Relaxed structures: SnMoSe4

Hydrostatic pressure was applied to SnMoSe4. The atoms and the lattice relaxed at each pressure.

SnMoSe4 (P-3m1), at 1 GPa, relaxed in PBE+D3(BJ) (VASP):
{"group": "P-3m1", "cell": {"a": 3.491, "c": 24.518}, "sites": [["Mo", "2d", "1/3", "2/3", 0.8757], ["Se", "2d", "1/3", "2/3", 0.059], ["Se", "2d", "1/3", "2/3", 0.1897], ["Se", "2d", "1/3", "2/3", 0.5487], ["Se", "2d", "1/3", "2/3", 0.6968], ["Sn", "2d", "1/3", "2/3", 0.3761]]}

SnMoSe4 (P-3m1), at 2 GPa, relaxed in PBE+D3(BJ) (VASP):
{"group": "P-3m1", "cell": {"a": 3.477, "c": 24.277}, "sites": [["Mo", "2d", "1/3", "2/3", 0.8758], ["Se", "2d", "1/3", "2/3", 0.0582], ["Se", "2d", "1/3", "2/3", 0.1903], ["Se", "2d", "1/3", "2/3", 0.5485], ["Se", "2d", "1/3", "2/3", 0.698], ["Sn", "2d", "1/3", "2/3", 0.3755]]}

SnMoSe4 (P-3m1), at 3 GPa, relaxed in PBE+D3(BJ) (VASP):
{"group": "P-3m1", "cell": {"a": 3.464, "c": 24.082}, "sites": [["Mo", "2d", "1/3", "2/3", 0.8759], ["Se", "2d", "1/3", "2/3", 0.0576], ["Se", "2d", "1/3", "2/3", 0.1908], ["Se", "2d", "1/3", "2/3", 0.5483], ["Se", "2d", "1/3", "2/3", 0.6992], ["Sn", "2d", "1/3", "2/3", 0.375]]}
